Relaxed structures: Al2PBr

Hydrostatic pressure was applied to Al2PBr. The atoms and the lattice relaxed at each pressure.

Al2PBr (P-6m2), unstable to distortion according to a learned potential, relaxed in rev-vdW-DF2 (Quantum ESPRESSO):
{"group": "P-6m2", "cell": {"a": 3.812, "c": 16.446}, "sites": [["Al", "2g", 0, 0, 0.0795], ["Al", "2h", "1/3", "2/3", 0.377], ["Br", "2h", "1/3", "2/3", 0.2337], ["P", "2g", 0, 0, 0.4285]]}

Al2PBr (P-6m2), at 2 GPa, relaxed in rev-vdW-DF2 (Quantum ESPRESSO):
{"group": "P-6m2", "cell": {"a": 3.744, "c": 16.109}, "sites": [["Al", "2g", 0, 0, 0.0811], ["Al", "2h", "1/3", "2/3", 0.3735], ["Br", "2h", "1/3", "2/3", 0.2262], ["P", "2g", 0, 0, 0.4267]]}

Al2PBr (P-6m2), at 4 GPa, relaxed in rev-vdW-DF2 (Quantum ESPRESSO):
{"group": "P-6m2", "cell": {"a": 3.678, "c": 15.929}, "sites": [["Al", "2g", 0, 0, 0.0831], ["Al", "2h", "1/3", "2/3", 0.3707], ["Br", "2h", "1/3", "2/3", 0.2202], ["P", "2g", 0, 0, 0.4252]]}

Al2PBr (P-6m2), at 8 GPa, relaxed in rev-vdW-DF2 (Quantum ESPRESSO):
{"group": "P-6m2", "cell": {"a": 3.58, "c": 15.681}, "sites": [["Al", "2g", 0, 0, 0.0821], ["Al", "2h", "1/3", "2/3", 0.3682], ["Br", "2h", "1/3", "2/3", 0.2169], ["P", "2g", 0, 0, 0.4261]]}
